Relaxed structures: Ba2LaNbO6

A uniaxial stress strained Ba2LaNbO6 along [010]. Positive strain is tensile. The atoms and the rest of the lattice relaxed, so that the only stress is the imposed one.

Ba2LaNbO6 (C2/m), relaxed in r2SCAN+D3(BJ) (our DFT code):
{"group": "C2/m", "cell": {"a": 10.497, "b": 6.071, "c": 6.158, "beta": 125.16}, "sites": [["Ba", "4i", 0.2478, 0, 0.7409], ["La", "2a", 0, 0, 0], ["Nb", "2d", 0, 0.5, 0.5], ["O", "4i", 0.2264, 0.5, 0.8001], ["O", "8j", 0.0408, 0.2684, 0.3158]]}

Ba2LaNbO6 (C2/m), relaxed in vdW-DF-C09 (SIESTA):
{"group": "C2/m", "cell": {"a": 10.484, "b": 6.051, "c": 6.163, "beta": 125.14}, "sites": [["Ba", "4i", 0.2475, 0, 0.7407], ["La", "2a", 0, 0, 0], ["Nb", "2d", 0, 0.5, 0.5], ["O", "4i", 0.2272, 0.5, 0.8008], ["O", "8j", 0.0411, 0.2672, 0.3156]]}

Ba2LaNbO6 (C2/m), -1% uniaxial strain along [010], relaxed in r2SCAN (our DFT code):
{"group": "C2/m", "cell": {"a": 10.545, "b": 6.031, "c": 6.197, "beta": 125.12}, "sites": [["Ba", "4i", 0.2468, 0, 0.7402], ["La", "2a", 0, 0, 0], ["Nb", "2d", 0, 0.5, 0.5], ["O", "4i", 0.226, 0.5, 0.7987], ["O", "8j", 0.0406, 0.2673, 0.3166]]}

Ba2LaNbO6 (C2/m), -1% uniaxial strain along [010], relaxed in PBEsol (our DFT code):
{"group": "C2/m", "cell": {"a": 10.445, "b": 5.98, "c": 6.157, "beta": 125.01}, "sites": [["Ba", "4i", 0.2465, 0, 0.7383], ["La", "2a", 0, 0, 0], ["Nb", "2d", 0, 0.5, 0.5], ["O", "4i", 0.2262, 0.5, 0.8042], ["O", "8j", 0.0444, 0.2661, 0.32]]}

Ba2LaNbO6 (C2/m), -1% uniaxial strain along [010], relaxed in r2SCAN+D3(BJ) (our DFT code):
{"group": "C2/m", "cell": {"a": 10.512, "b": 6.01, "c": 6.184, "beta": 125.14}, "sites": [["Ba", "4i", 0.2469, 0, 0.7405], ["La", "2a", 0, 0, 0], ["Nb", "2d", 0, 0.5, 0.5], ["O", "4i", 0.2261, 0.5, 0.8001], ["O", "8j", 0.0413, 0.267, 0.3172]]}

Ba2LaNbO6 (C2/m), -1% uniaxial strain along [010], relaxed in vdW-DF-C09 (SIESTA):
{"group": "C2/m", "cell": {"a": 10.497, "b": 5.991, "c": 6.189, "beta": 125.12}, "sites": [["Ba", "4i", 0.2467, 0, 0.7405], ["La", "2a", 0, 0, 0], ["Nb", "2d", 0, 0.5, 0.5], ["O", "4i", 0.2269, 0.5, 0.8009], ["O", "8j", 0.0417, 0.2659, 0.317]]}

Ba2LaNbO6 (C2/m), +1% uniaxial strain along [010], relaxed in r2SCAN (our DFT code):
{"group": "C2/m", "cell": {"a": 10.515, "b": 6.153, "c": 6.146, "beta": 125.15}, "sites": [["Ba", "4i", 0.2489, 0, 0.7414], ["La", "2a", 0, 0, 0], ["Nb", "2d", 0, 0.5, 0.5], ["O", "4i", 0.2265, 0.5, 0.7987], ["O", "8j", 0.0396, 0.2701, 0.3137]]}

Ba2LaNbO6 (C2/m), +1% uniaxial strain along [010], relaxed in PBEsol (our DFT code):
{"group": "C2/m", "cell": {"a": 10.419, "b": 6.1, "c": 6.105, "beta": 125.05}, "sites": [["Ba", "4i", 0.2486, 0, 0.7392], ["La", "2a", 0, 0, 0], ["Nb", "2d", 0, 0.5, 0.5], ["O", "4i", 0.2267, 0.5, 0.8045], ["O", "8j", 0.0434, 0.2689, 0.3172]]}

Ba2LaNbO6 (C2/m), +1% uniaxial strain along [010], relaxed in r2SCAN+D3(BJ) (our DFT code):
{"group": "C2/m", "cell": {"a": 10.483, "b": 6.132, "c": 6.132, "beta": 125.17}, "sites": [["Ba", "4i", 0.2489, 0, 0.7414], ["La", "2a", 0, 0, 0], ["Nb", "2d", 0, 0.5, 0.5], ["O", "4i", 0.2266, 0.5, 0.8], ["O", "8j", 0.0402, 0.2698, 0.3143]]}

Ba2LaNbO6 (C2/m), +1% uniaxial strain along [010], relaxed in vdW-DF-C09 (SIESTA):
{"group": "C2/m", "cell": {"a": 10.471, "b": 6.112, "c": 6.137, "beta": 125.14}, "sites": [["Ba", "4i", 0.2484, 0, 0.7411], ["La", "2a", 0, 0, 0], ["Nb", "2d", 0, 0.5, 0.5], ["O", "4i", 0.2273, 0.5, 0.8007], ["O", "8j", 0.0406, 0.2685, 0.3141]]}

Ba2LaNbO6 (C2/m), +2% uniaxial strain along [010], relaxed in r2SCAN (our DFT code):
{"group": "C2/m", "cell": {"a": 10.502, "b": 6.214, "c": 6.12, "beta": 125.16}, "sites": [["Ba", "4i", 0.2498, 0.5, 0.2578], ["La", "2a", 0, 0, 0], ["Nb", "2d", 0, 0.5, 0.5], ["O", "4i", 0.2268, 0.5, 0.7986], ["O", "8j", 0.039, 0.2716, 0.312]]}

Ba2LaNbO6 (C2/m), +2% uniaxial strain along [010], relaxed in PBEsol (our DFT code):
{"group": "C2/m", "cell": {"a": 10.407, "b": 6.161, "c": 6.08, "beta": 125.07}, "sites": [["Ba", "4i", 0.2497, 0, 0.7399], ["La", "2a", 0, 0, 0], ["Nb", "2d", 0, 0.5, 0.5], ["O", "4i", 0.227, 0.5, 0.8045], ["O", "8j", 0.0428, 0.2704, 0.3156]]}

Ba2LaNbO6 (C2/m), +2% uniaxial strain along [010], relaxed in r2SCAN+D3(BJ) (our DFT code):
{"group": "C2/m", "cell": {"a": 10.471, "b": 6.192, "c": 6.107, "beta": 125.18}, "sites": [["Ba", "4i", 0.25, 0.5, 0.2579], ["La", "2a", 0, 0, 0], ["Nb", "2d", 0, 0.5, 0.5], ["O", "4i", 0.2269, 0.5, 0.7999], ["O", "8j", 0.0396, 0.2713, 0.3127]]}

Ba2LaNbO6 (C2/m), +2% uniaxial strain along [010], relaxed in vdW-DF-C09 (SIESTA):
{"group": "C2/m", "cell": {"a": 10.461, "b": 6.172, "c": 6.111, "beta": 125.15}, "sites": [["Ba", "4i", 0.2495, 0, 0.7417], ["La", "2a", 0, 0, 0], ["Nb", "2d", 0, 0.5, 0.5], ["O", "4i", 0.2276, 0.5, 0.8003], ["O", "8j", 0.0399, 0.2699, 0.3124]]}

Ba2LaNbO6 (C2/m), +2% uniaxial strain along [010], other dimensions held, relaxed in r2SCAN (our DFT code):
{"group": "C2/m", "cell": {"a": 10.528, "b": 6.214, "c": 6.171, "beta": 125.12}, "sites": [["Ba", "4i", 0.2492, 0, 0.7411], ["La", "2a", 0, 0, 0], ["Nb", "2d", 0, 0.5, 0.5], ["O", "4i", 0.2265, 0.5, 0.7974], ["O", "8j", 0.039, 0.271, 0.3129]]}

Ba2LaNbO6 (C2/m), +2% uniaxial strain along [010], other dimensions held, relaxed in PBEsol (our DFT code):
{"group": "C2/m", "cell": {"a": 10.432, "b": 6.161, "c": 6.132, "beta": 125.03}, "sites": [["Ba", "4i", 0.2487, 0, 0.7388], ["La", "2a", 0, 0, 0], ["Nb", "2d", 0, 0.5, 0.5], ["O", "4i", 0.2267, 0.5, 0.8032], ["O", "8j", 0.0426, 0.2698, 0.3164]]}

Ba2LaNbO6 (C2/m), +2% uniaxial strain along [010], other dimensions held, relaxed in r2SCAN+D3(BJ) (our DFT code):
{"group": "C2/m", "cell": {"a": 10.497, "b": 6.192, "c": 6.158, "beta": 125.16}, "sites": [["Ba", "4i", 0.2491, 0, 0.7412], ["La", "2a", 0, 0, 0], ["Nb", "2d", 0, 0.5, 0.5], ["O", "4i", 0.2266, 0.5, 0.7987], ["O", "8j", 0.0395, 0.2707, 0.3135]]}

Ba2LaNbO6 (C2/m), +2% uniaxial strain along [010], other dimensions held, relaxed in vdW-DF-C09 (SIESTA):
{"group": "C2/m", "cell": {"a": 10.484, "b": 6.172, "c": 6.163, "beta": 125.14}, "sites": [["Ba", "4i", 0.2485, 0, 0.7408], ["La", "2a", 0, 0, 0], ["Nb", "2d", 0, 0.5, 0.5], ["O", "4i", 0.2273, 0.5, 0.7994], ["O", "8j", 0.0398, 0.2693, 0.3132]]}
